Crystal record: CsRbLu2O4 (P-6m2)

This crystal was derived from CsRbLa2O4 (P-6m2) by replacing La by Lu.

How was it computed?
Our DFT code relaxed the cell in r2SCAN, with our DFT code's soft PAW datasets, plane waves to 500 eV, Gaussian smearing of 0.02 eV. That geometry also served for the hybrid HSE06 (VASP). A copy was also relaxed with PBEsol (our DFT code).

Computing times, on virtual CPUs of a shared AMD EPYC server
Method | k-points | One run
r2SCAN (our DFT code) | 7×7×2 | 54 s on 1 CPU
PBEsol (our DFT code) | 7×7×2 | 23 s on 1 CPU
r2SCAN (our DFT code, second run) | 7×7×2 | 20 s on 1 CPU
HSE06 (VASP) | 4×4×1 | not given
HISS (our DFT code) | 4×4×1 | 35 s on 1 CPU
HSE06+BSE (VASP) | 7×7×2 | not given
One run is the wall time to compute the 8-atom cell from scratch, at fixed geometry with those k-points, plus any analysis of its bands, orbitals and charges, which differs between methods. The time of a method with +BSE in its name includes its semilocal bands and screening, but not the run whose gap it borrows.

Where are the atoms?
The crystal is hexagonal (P-6m2). Its primitive cell in fractional coordinates:
a, b, c = 3.432, 3.432, 13.276 Å; α, β, γ = 90°, 90°, 120°
O 0 0 0.3411
O 0 0 0.6589
O 0.3333 0.6667 0.1731
O 0.3333 0.6667 0.8269
Rb 0.3333 0.6667 0.5
Cs 0 0 0
Lu 0.6667 0.3333 0.2569
Lu 0.6667 0.3333 0.7431

Rb has 6 O at 2.89 Å; Lu has 6 O at 2.27 to 2.28 Å.

What is known of its stability?
At 0 K, r2SCAN finds no imaginary vibration at the zone centre.

What does the calculation predict?
Band gap (eV): r2SCAN gives 3.20, HSE06 gives 4.26, PBEsol gives 2.72
Formation energy (eV/atom): r2SCAN gives −2.911, PBEsol gives −2.723
Volume per atom (Å³): r2SCAN gives 16.93, PBEsol gives 16.55
Mean static permittivity: r2SCAN gives 15.2, PBEsol gives 16.6
Bulk modulus (GPa): PBEsol gives 92
Harmonic-mean electron mass (m_e): r2SCAN gives 0.509, PBEsol gives 0.498

In r2SCAN the gap is indirect; the valence edge is mainly O p; the conduction edge is mainly Cs d and Lu d. Excitons were added by the Bethe-Salpeter equation (HSE06+BSE, in VASP), on PBEsol bands moved rigidly to the gap of HSE06. The equation's k-mesh and limited bands can put its refractive index 5% off, or 10% near the absorption edge. HSE06's gap is often 1 to 3 eV too narrow in a wide-gap crystal, and about 1 eV in a thin film, which puts the excitons too low by as much, and an index up to 15% too high. In HSE06+BSE, the mean refractive index at 589 nm is 2.08.